Computed properties of Cd3Br5Cl (Cm)

This crystal was modelled from CdCl2 (R-3m) by replacing 83.3% of the Cl by Br in an ordered pattern.

How was it computed?
Our DFT code relaxed the cell in PBE+D3(BJ), with our DFT code's soft PAW datasets, plane waves to 420 eV, Gaussian smearing of 0.02 eV. A copy was also relaxed with the machine-learned potential PET-MAD-S 1.6+D3(BJ).

Computing times, on virtual CPUs of a shared Intel Xeon (Granite Rapids) server
Method | k-points | One run
PBE+D3(BJ) (our DFT code) | 4×5×5 | 2.6 min on 1 CPU
PET-MAD-S 1.6+D3(BJ) | n/a | under 1 s on 1 CPU
One run is the wall time to compute the 9-atom cell from scratch, at fixed geometry with those k-points, plus any analysis of its bands, orbitals and charges, which differs between methods.

The formation energy's elemental references include the Br2 molecule.

Where are the atoms?
{"space_group": "Cm (No. 8)", "abc_angstrom": [6.882, 11.919, 6.665], "angles": [90, 110.13, 90], "sites": [["Br", "4b", 0.4158, 0.3338, 0.25], ["Br", "2a", 0.4184, 0, 0.2501], ["Br", "4b", 0.4146, 0.1671, 0.745], ["Cl", "2a", 0.924, 0, 0.7697], ["Cd", "4b", 0.1645, 0.1653, 0.9978], ["Cd", "2a", 0.6677, 0, 0.9946]]}

What does the calculation predict?
Band gap (eV): PBE+D3(BJ) gives 2.75
Formation energy (eV/atom): PBE+D3(BJ) gives −1.094, PET-MAD-S 1.6+D3(BJ) gives −1.270
Volume per atom (Å³): PBE+D3(BJ) gives 28.52, PET-MAD-S 1.6+D3(BJ) gives 28.15
Mean static permittivity: PBE+D3(BJ) gives 8.0

In PBE+D3(BJ) the gap is indirect; the valence edge is mainly Br p; the conduction edge is mainly Cd s and Br p. Local-orbital LDA in the program SIESTA disagrees on the volume per atom, giving 25.46 Å³.

What is known of its stability?
At 0 K, PBE+D3(BJ) finds no imaginary vibration at the zone centre.